Relaxed structures: InTe

In a sheet of InTe, one In atom in 18 was replaced by Zn, Cd or Sn. All runs used one cell of 36 atoms, in which the atoms and the in-plane lattice relaxed.

Zn substituting for In in a sheet of InTe, 1 in 18, spin-polarized, relaxed in PBEsol:
36
Lattice="12.8868 0 0 -6.4434 11.1603 0 0 0 18.5875" pbc="T T F"
Te 6.443 1.225 6.48
Te 4.301 4.963 6.499
Te 8.586 4.963 6.499
Te -2.134 8.688 6.48
Te 2.134 8.688 6.48
Te 6.443 8.674 6.499
Te 2.105 1.264 6.685
Te 10.781 1.264 6.685
Te 0 4.911 6.685
In 4.343 2.495 7.9
In 8.544 2.495 7.9
In -2.184 6.234 7.9
In 2.184 6.234 7.9
In 6.443 6.2 7.887
In -4.284 9.872 7.9
In 0 9.92 7.894
In 4.284 9.872 7.9
In 0 2.48 8.208
In 4.326 2.495 10.667
In 8.561 2.495 10.667
In -2.175 6.219 10.667
In 2.175 6.219 10.667
In 6.443 6.2 10.657
In -4.293 9.887 10.667
In 0 9.92 10.667
In 4.293 9.887 10.667
Zn 0 2.48 10.866
Te 2.095 1.271 11.878
Te 10.792 1.271 11.878
Te 0 4.899 11.878
Te 6.443 1.228 12.069
Te 4.307 4.967 12.055
Te 8.58 4.967 12.055
Te -2.138 8.686 12.069
Te 2.138 8.686 12.069
Te 6.443 8.667 12.055

Sn substituting for In in a sheet of InTe, 1 in 18, spin-polarized, relaxed in PBEsol:
36
Lattice="12.9023 0 0 -6.4512 11.1738 0 0 0 18.5875" pbc="T T F"
Te 2.181 1.224 6.499
Te 6.451 1.24 6.521
Te 10.722 1.224 6.499
Te 0 5.001 6.499
Te 4.302 4.967 6.53
Te 8.6 4.967 6.53
Te -2.149 8.691 6.521
Te 2.149 8.691 6.521
Te 6.451 8.689 6.53
In 0 2.483 7.868
In 4.301 2.478 7.897
In 8.602 2.478 7.897
In -2.146 6.21 7.897
In 2.146 6.21 7.897
In 6.451 6.208 7.911
In -4.296 9.935 7.897
In 0 9.932 7.902
In 4.296 9.935 7.897
In 4.318 2.486 10.668
In 8.585 2.486 10.668
In -2.161 6.221 10.668
In 2.161 6.221 10.668
In 6.451 6.208 10.681
In -4.295 9.916 10.668
In 0 9.932 10.672
In 4.295 9.916 10.668
Sn 0 2.483 10.812
Te 2.24 1.19 12.113
Te 6.451 1.237 12.061
Te 10.662 1.19 12.113
Te 4.298 4.965 12.057
Te 8.604 4.965 12.057
Te 0 5.069 12.113
Te -2.147 8.693 12.061
Te 2.147 8.693 12.061
Te 6.451 8.694 12.057
